Crystal record: TbCoIrGe2 (P4/nmm)

The starting structure is that of CeIr2Ge2 (P4/nmm), with Ce replaced by Tb, and the Ir on one of its sites replaced by Co.

Method
VASP relaxed the atoms and the lattice in PBE, with PBE PAW potentials (Co, Ge_d, Tb_3, Ir), a 520 eV cutoff, Gaussian smearing of 0.1 eV and 7×7×3 k-points along the computed cell's own vectors. The spins are collinear and spin–orbit coupling is left out, so no moment has an orbital part. An atom's moment is the part within a sphere round it, so the atoms' moments needn't add up to the cell's. In a test, a search of spin orders like the one below ended with antiparallel spins for three in four known antiferromagnets, and with parallel ones for seven in eight ferromagnets.

Computing times, on virtual CPUs of a shared Intel Xeon server
Method | k-points | Work | Runs | Total CPU time
PBE (VASP) | 7×7×3 | 1 cell of 10 atoms, relaxed | 7 | 2.5 h
A total includes any relaxation, mostly from another method's geometry, and further runs for band edges, spin states, other properties or references, whose cells and meshes can differ.

The 4f electrons of Tb are frozen in the core, as in Tb³⁺, so no computed moment includes theirs. By Hund's rules the free ion has 9 μB, from spin and orbit together, and a crystal's field can lower that. The PBE formation energy is against the pure elements, each relaxed by the same method, and has no fitted corrections. In a test on known compounds, such values lay typically 0.05 eV per atom from measured enthalpies, and over 0.18 in one case of ten. It doesn't show whether the crystal is stable against other compounds.

Results
Net spin moment of the 10-atom cell, without the 4f electrons of Tb: PBE gives 0.17 μB
Formation energy: PBE gives −0.620 eV/atom
Volume: PBE gives 17.27 Å³ per atom

In PBE the state given has no atom with a moment of 0.1 μB or more, and no gap or one of under 0.1 eV. Its spins started with sizes of 2.5 μB on Co. The crystal was first relaxed from a start with parallel spins, and two other patterns of signs were then tried at that geometry. The first state is the one given. The nearest other had no atom with a moment of 0.1 μB or more, with a net moment of 0.00 μB for this cell, and lay within 1 meV per atom of Co of it, above or below. So small a difference leaves the true order open. The relaxation kept the symmetry of the atoms and their starting spins. Any distortions of under 0.02 Å were then averaged out.

Structure
The crystal is tetragonal, P4/nmm (No. 129, origin choice 1), with a = 4.127 Å, c = 10.141 Å. These and the sites are of the conventional cell, and the computed one has 10 atoms.

Element | Site | Position | Spin moment in PBE, without the 4f electrons of Tb (μB)
Co | 2a | 0, 0, 0 | 0.09
Ge | 2b | 0, 0, 1/2 | 0.00
Ge | 2c | 0, 1/2, 0.1191 | 0.00
Tb | 2c | 1/2, 0, 0.2410 | 0.00
Ir | 2c | 0, 1/2, 0.3621 | 0.00